Relaxed structures: KAsF6

In KAsF6, every As atom was replaced by Ru or Au. Each began in the structure of KAsF6, and the atoms and the lattice relaxed within its symmetry.

KAsF6 (R-3m), relaxed in PBEsol (VASP):
{"group": "R-3m", "cell": {"a": 7.453, "c": 7.204}, "sites": [["As", "3a", 0, 0, 0], ["F", "18h", 0.1105, 0.221, 0.1435], ["K", "3b", 0, 0, 0.5]]}

KRuF6 (R-3m), spin-polarized, relaxed in PBEsol (VASP) (doubtful):
{"group": "R-3m", "cell": {"a": 7.556, "c": 7.35}, "sites": [["F", "18h", 0.1028, 0.5514, 0.8174], ["K", "3b", 0, 0, 0.5], ["Ru", "3a", 0, 0, 0]]}

KAuF6 (R-3m), relaxed in PBEsol (VASP) (doubtful):
{"group": "R-3m", "cell": {"a": 7.66, "c": 7.28}, "sites": [["Au", "3a", 0, 0, 0], ["F", "18h", 0.1034, 0.5517, 0.8263], ["K", "3b", 0, 0, 0.5]]}

KAuF6 (R-3m), held on the lattice of KAsF6, relaxed in PBEsol (VASP) (doubtful):
{"group": "R-3m", "cell": {"a": 7.453, "c": 7.204}, "sites": [["Au", "3a", 0, 0, 0], ["F", "18h", 0.0982, 0.5491, 0.8286], ["K", "3b", 0, 0, 0.5]]}
